Relaxed structures: Sr2CoGe2O7

One point defect at a time was put into Sr2CoGe2O7: O vacancy (next to 2 Ge); O vacancy (next to 1 Co and 1 Ge); Co-on-Sr antisite. The perfect cell has 48 atoms. Its lattice was held, and the atoms relaxed.

Sr2CoGe2O7 (P-421m), spin-polarized, relaxed in HSE06:
{"group": "P-42_1m", "cell": {"a": 8.183, "c": 5.347}, "sites": [["Co", "2a", 0, 0, 0], ["Ge", "4e", 0.1424, 0.3576, 0.0497], ["O", "2c", 0, 0.5, 0.1819], ["O", "4e", 0.1386, 0.3614, 0.7282], ["O", "8f", 0.0825, 0.1796, 0.2066], ["Sr", "4e", 0.166, 0.666, 0.5076]]}

A neutral O vacancy (next to 2 Ge) in Sr2CoGe2O7 (P-421m), 48-atom cell, spin-polarized, relaxed in HSE06:
{"group": "Imm2", "cell": {"a": 11.573, "b": 11.573, "c": 10.694}, "sites": [["Co", "8e", 0.2454, 0.2557, 0.7535], ["Ge", "4c", 0.1412, 0, 0.7277], ["Ge", "4c", 0.1412, 0, 0.2225], ["Ge", "4d", 0, 0.3571, 0.2739], ["Ge", "4d", 0, 0.3893, 0.7723], ["O", "2a", 0, 0, 0.1542], ["O", "2a", 0, 0, 0.6592], ["O", "2b", 0, 0.5, 0.3394], ["O", "4c", 0.1362, 0, 0.8882], ["O", "4c", 0.1372, 0, 0.3837], ["O", "4d", 0, 0.3627, 0.113], ["O", "4d", 0, 0.3635, 0.6118], ["O", "8e", 0.1184, 0.3252, 0.8534], ["O", "8e", 0.1199, 0.2978, 0.3513], ["O", "8e", 0.2, 0.1206, 0.6521], ["O", "8e", 0.2006, 0.1195, 0.1446], ["Sr", "4c", 0.1655, 0.5, 0.5022], ["Sr", "4c", 0.1715, 0.5, 0.0067], ["Sr", "4d", 0, 0.1685, 0.4984], ["Sr", "4d", 0, 0.1729, 0.9926]]}

A neutral O vacancy (next to 2 Ge) in Sr2CoGe2O7 (P-421m), 48-atom cell, spin-polarized, relaxed in PBEsol:
{"group": "Imm2", "cell": {"a": 11.496, "b": 11.496, "c": 10.62}, "sites": [["Co", "8e", 0.2446, 0.255, 0.7542], ["Ge", "4c", 0.1424, 0, 0.225], ["Ge", "4c", 0.1427, 0, 0.7295], ["Ge", "4d", 0, 0.356, 0.2714], ["Ge", "4d", 0, 0.3888, 0.7706], ["O", "2a", 0, 0, 0.1529], ["O", "2a", 0, 0, 0.6582], ["O", "2b", 0, 0.5, 0.3402], ["O", "4c", 0.1354, 0, 0.8921], ["O", "4c", 0.1361, 0, 0.3884], ["O", "4d", 0, 0.3636, 0.1085], ["O", "4d", 0, 0.3636, 0.6077], ["O", "8e", 0.1199, 0.3238, 0.8541], ["O", "8e", 0.1215, 0.2966, 0.3518], ["O", "8e", 0.2022, 0.122, 0.6511], ["O", "8e", 0.2026, 0.1211, 0.1447], ["Sr", "4c", 0.1647, 0.5, 0.5022], ["Sr", "4c", 0.17, 0.5, 0.0065], ["Sr", "4d", 0, 0.1674, 0.498], ["Sr", "4d", 0, 0.1718, 0.9917]]}

A neutral O vacancy (next to 2 Ge) in Sr2CoGe2O7 (P-421m), 48-atom cell, spin-polarized, relaxed in r2SCAN:
{"group": "Imm2", "cell": {"a": 11.554, "b": 11.554, "c": 10.658}, "sites": [["Co", "8e", 0.245, 0.2554, 0.7538], ["Ge", "4c", 0.1416, 0, 0.2235], ["Ge", "4c", 0.1418, 0, 0.7283], ["Ge", "4d", 0, 0.3567, 0.2729], ["Ge", "4d", 0, 0.3892, 0.7718], ["O", "2a", 0, 0, 0.1543], ["O", "2a", 0, 0, 0.6596], ["O", "2b", 0, 0.5, 0.339], ["O", "4c", 0.1359, 0, 0.8896], ["O", "4c", 0.1367, 0, 0.3855], ["O", "4d", 0, 0.3632, 0.1113], ["O", "4d", 0, 0.3634, 0.6104], ["O", "8e", 0.1189, 0.3247, 0.8536], ["O", "8e", 0.1206, 0.298, 0.3515], ["O", "8e", 0.2004, 0.1211, 0.6515], ["O", "8e", 0.2008, 0.1202, 0.1446], ["Sr", "4c", 0.1649, 0.5, 0.5018], ["Sr", "4c", 0.1701, 0.5, 0.0067], ["Sr", "4d", 0, 0.1676, 0.4985], ["Sr", "4d", 0, 0.1721, 0.9921]]}

A neutral O vacancy (next to 1 Co and 1 Ge) in Sr2CoGe2O7 (P-421m), 48-atom cell, spin-polarized, relaxed in HSE06:
47
Lattice="0 -8.1832 5.3468 8.1832 0 5.3468 0 8.1832 5.3468" pbc="T T T"
Sr 1.316 -2.721 2.699
O 1.134 2.944 3.897
O 3.348 -2.621 4.259
O 1.322 -0.708 4.308
O 3.977 0.033 4.411
Ge 2.825 -1.169 5.097
Ge 5.231 1.119 5.108
Co 0.017 -8.174 5.355
Co 4.09 4.086 5.363
Ge 1.145 -5.214 5.595
Ge 1.179 2.901 5.617
O 0.058 -3.965 6.294
O 2.64 -4.79 6.392
O 5.553 -3.429 6.368
O 7.539 -1.495 6.442
O 0.704 1.431 6.445
O 0.575 -6.637 6.452
O 2.63 3.394 6.465
O 2.926 -1.156 6.819
O 5.247 1.082 6.831
O 2.974 7.068 6.82
Sr 2.778 -6.786 7.914
Sr 5.321 -1.495 7.893
Sr 2.807 1.353 8.047
Sr 6.797 2.86 7.99
Sr 6.812 -5.505 8.064
Sr 1.346 -2.675 8.112
O 6.971 -2.95 9.225
O 1.1 2.964 9.223
O 7.101 5.251 9.213
O 6.659 -7.62 9.601
O 4.813 -5.571 9.641
O 3.384 -2.625 9.62
O 1.584 -0.529 9.621
O 4.933 2.532 9.601
O 4.314 -0.078 9.746
Ge 3.03 -1.108 10.444
Ge 5.6 1.08 10.469
Co 4.115 4.008 10.6
Co 8.012 0.097 10.679
Ge 6.987 -2.886 10.942
Ge 7.041 5.24 10.934
O 8.175 4.056 11.661
O 5.582 -3.461 11.828
O 7.39 -1.395 11.761
O 5.172 1.161 12.184
Sr 5.401 -1.307 13.339

A neutral O vacancy (next to 1 Co and 1 Ge) in Sr2CoGe2O7 (P-421m), 48-atom cell, spin-polarized, relaxed in PBEsol:
47
Lattice="0 -8.1286 5.31 8.1286 0 5.31 0 8.1286 5.31" pbc="T T T"
Sr 1.284 -2.702 2.676
O 1.132 2.948 3.815
O 3.3 -2.621 4.236
O 1.248 -0.7 4.283
O 3.919 0.049 4.375
Ge 2.766 -1.158 5.092
Ge 5.202 1.11 5.1
Co 4.067 4.062 5.328
Ge 1.147 -5.183 5.524
Ge 1.185 2.87 5.547
O 2.655 -4.756 6.336
O 0.071 -3.925 6.259
O 5.482 -3.419 6.32
O 0.571 -6.611 6.406
O 7.484 -1.472 6.402
O 0.727 1.383 6.392
O 2.638 3.373 6.424
O 2.902 -1.128 6.822
O 5.214 1.059 6.835
O 2.949 7.035 6.822
Sr 2.761 -6.744 7.849
Sr 5.291 -1.479 7.837
Sr 6.783 2.828 7.931
Sr 6.782 -5.476 8.013
Sr 2.809 1.339 7.994
Sr 1.325 -2.647 8.067
O 6.933 -2.948 9.115
O 1.085 2.948 9.104
O 7.055 5.213 9.101
O 6.627 -7.606 9.531
O 1.565 -0.497 9.549
O 4.934 2.536 9.546
O 4.81 -5.506 9.583
O 3.353 -2.627 9.557
O 4.31 -0.074 9.676
Ge 3.013 -1.096 10.398
Ge 5.619 1.066 10.432
Co 4.087 3.971 10.499
Co 0.021 0 10.63
Co 7.913 0.123 10.6
Ge 6.933 -2.854 10.842
Ge 6.978 5.202 10.832
O 8.113 4.015 11.586
O 7.335 -1.354 11.686
O 5.526 -3.438 11.755
O 5.142 1.134 12.148
Sr 5.35 -1.3 13.26

A neutral O vacancy (next to 1 Co and 1 Ge) in Sr2CoGe2O7 (P-421m), 48-atom cell, spin-polarized, relaxed in r2SCAN:
47
Lattice="0 -8.1697 5.3292 8.1697 0 5.3292 0 8.1697 5.3292" pbc="T T T"
Sr 1.303 -2.719 2.686
O 1.134 2.949 3.863
O 3.329 -2.615 4.252
O 1.299 -0.683 4.292
O 3.962 0.039 4.402
Ge 2.801 -1.158 5.093
Ge 5.227 1.117 5.102
Co 4.086 4.083 5.346
Ge 1.146 -5.209 5.565
Ge 1.186 2.891 5.588
O 0.055 -3.962 6.269
O 5.537 -3.443 6.349
O 0.573 -6.633 6.43
O 2.639 -4.771 6.372
O 7.524 -1.494 6.421
O 0.714 1.414 6.417
O 2.633 3.395 6.449
O 2.918 -1.137 6.816
O 5.244 1.073 6.829
O 2.964 7.058 6.817
Sr 2.768 -6.783 7.892
Sr 5.313 -1.487 7.866
Sr 6.808 -5.492 8.035
Sr 2.816 1.348 8.027
Sr 6.804 2.844 7.963
Sr 1.336 -2.67 8.08
O 6.969 -2.949 9.176
O 1.097 2.961 9.171
O 7.084 5.237 9.163
O 6.652 -7.624 9.566
O 4.813 -5.554 9.613
O 3.377 -2.626 9.586
O 1.583 -0.515 9.587
O 4.929 2.526 9.575
O 4.318 -0.081 9.722
Ge 3.026 -1.108 10.42
Ge 5.61 1.072 10.447
Co 7.967 0.116 10.634
Co 4.104 3.998 10.554
Co 0.019 0.003 10.666
Ge 6.976 -2.874 10.897
Ge 7.022 5.225 10.887
O 8.161 4.041 11.615
O 7.403 -1.384 11.726
O 5.567 -3.443 11.79
O 5.165 1.146 12.161
Sr 5.384 -1.307 13.305

A neutral Co-on-Sr antisite in Sr2CoGe2O7 (P-421m), 48-atom cell, spin-polarized, relaxed in HSE06:
48
Lattice="0 -8.1832 5.3468 8.1832 0 5.3468 0 8.1832 5.3468" pbc="T T T"
Sr 1.28 -2.574 2.674
O 1.164 2.927 3.924
O 3.317 -2.642 4.194
O 1.486 -0.572 4.264
O 4.167 -0.075 4.396
Ge 2.925 -1.178 5.079
Ge 5.27 1.167 5.079
Co 4.113 -4.031 5.327
Co 8.122 -0.022 5.327
Co 4.101 4.117 5.391
Ge 1.255 -5.346 5.596
Ge 1.184 2.907 5.634
O 0.074 -4.166 6.243
O 0.019 4.072 6.322
O 0.744 -6.788 6.426
O 2.697 -4.836 6.426
O 5.57 -3.404 6.485
O 7.495 -1.478 6.485
O 0.784 1.443 6.543
O 2.648 3.308 6.543
O 2.98 -1.285 6.783
O 5.377 1.111 6.783
O 2.996 7.086 6.786
Co 2.29 1.802 7.933
Sr 2.783 -6.875 7.991
Sr 6.666 -5.372 8.021
Sr 1.394 -2.756 8.043
Sr 5.347 -1.255 7.957
Sr 6.848 2.698 8.043
O 7.098 -3.006 9.216
O 1.252 2.84 9.2
O 7.038 5.237 9.251
O 6.733 -7.409 9.54
O 4.664 -5.578 9.611
O 3.596 -2.504 9.636
O 6.595 0.495 9.636
O 1.329 -0.943 9.68
O 3.769 0.322 9.665
O 5.035 2.762 9.68
Ge 2.899 -1.078 10.406
Ge 5.17 1.193 10.406
Co 8.158 -0.01 10.738
Ge 7.075 -2.983 10.933
Ge 7.019 5.256 10.968
O 5.633 -3.485 11.797
O 7.577 -1.542 11.797
O 5.189 1.095 12.133
Sr 5.471 -1.379 13.289

A neutral Co-on-Sr antisite in Sr2CoGe2O7 (P-421m), 48-atom cell, spin-polarized, relaxed in PBEsol:
48
Lattice="0 -8.1286 5.31 8.1286 0 5.31 0 8.1286 5.31" pbc="T T T"
Sr 1.278 -2.609 2.656
O 1.133 2.931 3.794
O 3.28 -2.669 4.179
O 1.462 -0.561 4.224
O 4.16 -0.096 4.367
Ge 2.896 -1.182 5.075
Ge 5.247 1.168 5.075
Co 4.096 -3.998 5.303
Co 8.063 -0.031 5.303
Co 4.074 4.091 5.34
Ge 1.245 -5.309 5.509
Ge 1.174 2.89 5.518
O 0.069 -4.133 6.224
O 0.015 4.049 6.266
O 0.753 -6.772 6.359
O 2.708 -4.817 6.359
O 0.758 1.416 6.434
O 2.649 3.307 6.434
O 5.504 -3.362 6.451
O 7.426 -1.439 6.451
O 2.961 -1.299 6.785
O 5.363 1.103 6.785
O 3.006 7.022 6.816
Co 2.21 1.854 7.819
Sr 2.777 -6.842 7.932
Sr 5.296 -1.231 7.917
Sr 6.674 -5.342 7.966
Sr 1.377 -2.753 7.994
Sr 6.818 2.687 7.994
O 7.046 -2.981 9.104
O 1.162 2.902 9.069
O 6.987 5.206 9.134
O 6.733 -7.345 9.489
O 4.626 -5.527 9.534
O 3.615 -2.491 9.57
O 3.715 0.35 9.638
O 6.555 0.449 9.57
O 1.277 -1.035 9.702
O 5.099 2.788 9.702
Ge 2.888 -1.083 10.389
Ge 5.147 1.177 10.389
Co 8.101 -0.009 10.65
Ge 7.017 -2.953 10.83
Ge 6.958 5.235 10.861
O 5.565 -3.461 11.714
O 7.526 -1.501 11.714
O 5.171 1.059 12.126
Sr 5.428 -1.364 13.191

A neutral Co-on-Sr antisite in Sr2CoGe2O7 (P-421m), 48-atom cell, spin-polarized, relaxed in r2SCAN:
48
Lattice="0 -8.1697 5.3292 8.1697 0 5.3292 0 8.1697 5.3292" pbc="T T T"
Sr 1.29 -2.597 2.658
O 1.168 2.917 3.907
O 3.294 -2.633 4.201
O 1.467 -0.55 4.242
O 4.158 -0.073 4.388
Ge 2.9 -1.157 5.081
Ge 5.242 1.185 5.081
Co 4.108 -4.014 5.313
Co 8.099 -0.024 5.313
Co 4.085 4.124 5.374
Ge 1.262 -5.346 5.551
Ge 1.205 2.88 5.624
O 0.075 -4.16 6.199
O 0.031 4.054 6.301
O 0.735 -6.78 6.404
O 2.695 -4.82 6.404
O 5.564 -3.404 6.464
O 7.488 -1.479 6.464
O 0.798 1.414 6.535
O 2.671 3.287 6.535
O 2.958 -1.238 6.79
O 5.322 1.127 6.79
O 3.004 7.082 6.77
Sr 5.343 -1.258 7.931
Co 2.363 1.722 7.923
Sr 2.778 -6.863 7.969
Sr 6.682 -5.375 7.987
Sr 1.39 -2.777 8.011
Sr 6.862 2.695 8.011
O 1.272 2.813 9.132
O 7.087 -3.002 9.158
O 7.04 5.214 9.197
O 6.718 -7.379 9.53
O 4.635 -5.552 9.571
O 3.627 -2.47 9.598
O 3.691 0.393 9.616
O 6.555 0.458 9.598
O 1.3 -0.977 9.662
O 5.062 2.785 9.662
Ge 2.884 -1.06 10.37
Ge 5.145 1.2 10.37
Co 8.13 0 10.703
Ge 7.058 -2.973 10.878
Ge 7.017 5.238 10.918
O 5.618 -3.482 11.754
O 7.567 -1.533 11.754
O 5.172 1.081 12.099
Sr 5.456 -1.371 13.246
